RuAu6Al (P4/mmm)

This crystal was built from CoPt6Al (P4/mmm) by replacing Pt by Au, then replacing Co by Ru.

Method
VASP relaxed the cell in PBEsol, with PBE PAW potentials (Al, Ru_pv, Au), a 500 eV cutoff, Gaussian smearing of 0.1 eV. That geometry also served for r2SCAN (VASP) and TASK (VASP). A copy was also relaxed with the machine-learned potential MACE-MPA-0.

Computing times, on virtual CPUs of a shared Intel Xeon server
Method | k-points | One run
PBEsol (VASP) | 8×8×2 | not given
r2SCAN (VASP) | 8×8×2 | not given
TASK (VASP) | 8×8×2 | not given
MACE-MPA-0 | n/a | under 1 s on 1 CPU
PBEsol+DMFT (w2dynamics) | 10×10×6 | 8.7 min on 8 CPUs
One run is the wall time to compute the 16-atom cell from scratch, at fixed geometry with those k-points, plus any analysis of its bands, orbitals and charges, which differs between methods. DMFT's k-points and times are for primitive cells, which can have fewer atoms, and one run covers its bands and all the iterations of its loop.

TASK is a meta-GGA for band gaps, whose exchange depends strongly on the kinetic energy density, with LDA correlation. The density of states is a broadened average over interpolated bands, and can be 20% or more from the value at the Fermi level itself. Bulk RuAu6Al was computed with one antiparallel order, which can lower its symmetry. At its relaxed geometry under PBEsol, the parallel order ends within 15 meV per magnetic atom, so the true order is left open.

Structure
The crystal is tetragonal, P4/mmm (No. 123), with a = 4.164 Å, c = 7.510 Å. Its sites are Al 1b (0, 0, 1/2); Ru 1a (0, 0, 0); Au 1c (1/2, 1/2, 0), 1d (1/2, 1/2, 1/2), 4i (0, 1/2, 0.252).

Properties
Property | Method and value
Formation energy (eV/atom) | PBEsol gives 0.082, MACE-MPA-0 gives 0.105
Volume per atom (Å³) | PBEsol gives 16.27, MACE-MPA-0 gives 17.08
Bulk modulus (GPa) | MACE-MPA-0 gives 135
Density of states within 0.4 eV of E_F (states/eV per atom) | PBEsol gives 0.70, r2SCAN gives 0.48, TASK gives 0.47

It has no band gap in PBEsol, and the states at the Fermi level are mainly Ru d and Au d. Dynamical mean-field theory (PBEsol+DMFT in w2dynamics; U = 4.7 eV and J = 0.62 eV on Ru d) describes the paramagnet at 600 K. Such results depend on U and J. The paramagnet is a Fermi liquid. It has a mass enhancement of 1.6 and no large unscreened d moment.

Stability
At 0 K, MACE-MPA-0 finds no imaginary vibration in a supercell of 64 atoms. In PBEsol it is unstable against its elements.